Relaxed structures: NbNBr

Sheets with different numbers of (0001) layers were taken from layered NbNBr, stacked as in the bulk. Indices refer to the conventional cell of the ordered crystal (P3m1). Each sheet stands free in vacuum, and its atoms and in-plane lattice relaxed.

A sheet of NbNBr (P3m1), 1 layer, relaxed in PBE+D3(BJ) (VASP):
3
Lattice="3.2913 0 0 -1.6457 2.8504 0 0 0 15.6958" pbc="T T F"
Br 0 0 6.473
Nb 0 1.9 8.514
N 1.646 0.95 9.227

A sheet of NbNBr (P3m1), 2 layers, relaxed in PBE+D3(BJ) (VASP):
6
Lattice="3.3024 0 0 -1.6512 2.86 0 0 0 21.2232" pbc="T T F"
Br 0 0 6.49
Nb 0 1.907 8.531
N 1.651 0.953 9.204
Br 0 0 12.018
Nb 0 1.907 14.036
N 1.651 0.953 14.73

A sheet of NbNBr (P3m1), 3 layers, relaxed in PBE+D3(BJ) (VASP):
9
Lattice="3.3017 0 0 -1.6509 2.8594 0 0 0 26.7506" pbc="T T F"
Br 0 0 6.478
Nb 0 1.906 8.517
N 1.651 0.953 9.198
Br 0 0 12.027
Nb 0 1.906 14.048
N 1.651 0.953 14.721
Br 0 0 17.555
Nb 0 1.906 19.574
N 1.651 0.953 20.271
